Tetragonal TiCo3Ga4 from first principles

This crystal was derived from MnCo3Ga4 (P4/mmm) by replacing Mn by Ti.

r2SCAN: meta-GGA DFT, gave the structure
HSE06: hybrid DFT, relaxed for itself
PBEsol: plane-wave DFT, relaxed for itself
MACE-MPA-0: machine-learned potential, relaxed for itself

Computing times, on virtual CPUs of a shared AMD EPYC server
Method | k-points | One run
r2SCAN | 14×14×3 | 57 s on 1 CPU
PBEsol | 14×14×3 | 41 s on 1 CPU
r2SCAN (second run) | 14×14×3 | 35 s on 1 CPU
HSE06 | 11×11×3 | 42 s on 6 CPUs
HISS | 11×11×3 | 46 s on 6 CPUs
MACE-MPA-0 | n/a | under 1 s on 1 CPU
One run is the wall time to compute the 8-atom cell from scratch, at fixed geometry with those k-points, plus any analysis of its bands, orbitals and charges, which differs between methods.

The properties listed below are for a state with no moment on Co. HSE06 tends to make a metal's bands too wide and its moments too large, so a GGA is often nearer to measurement. The density of states is a broadened average over interpolated bands, and can be 20% or more from the value at the Fermi level itself.

Formation energy (eV/atom): r2SCAN gives −0.260, HSE06 gives −0.173, PBEsol gives −0.378, MACE-MPA-0 gives −0.335
Volume per atom (Å³): r2SCAN gives 12.49, HSE06 gives 12.46, PBEsol gives 12.37, MACE-MPA-0 gives 12.91
Bulk modulus (GPa): HSE06 gives 174, PBEsol gives 175, MACE-MPA-0 gives 155
Density of states at E_F (states/eV per atom): r2SCAN gives 0.44, HSE06 gives 0.23, PBEsol gives 0.51
Shear modulus (GPa): HSE06 gives 102, PBEsol gives 85, MACE-MPA-0 gives 72
Debye temperature from elasticity (K): HSE06 gives 498, PBEsol gives 455, MACE-MPA-0 gives 423
Highest phonon at Γ (cm⁻¹): r2SCAN gives 262, HSE06 gives 268, PBEsol gives 262, MACE-MPA-0 gives 240

It has no band gap in r2SCAN, and the states at the Fermi level are mainly Co d and Ti d. It has none in HSE06 or HISS either.

At 0 K, r2SCAN finds no imaginary vibration at the zone centre.

Tetragonal, P4/mmm (No. 123), with a = 2.816 Å, c = 12.594 Å
Ti 1a (0, 0, 0)
Co 1b (0, 0, 1/2), 2g (0, 0, 0.2717)
Ga 2h (1/2, 1/2, 0.1532), 2h (1/2, 1/2, 0.3846)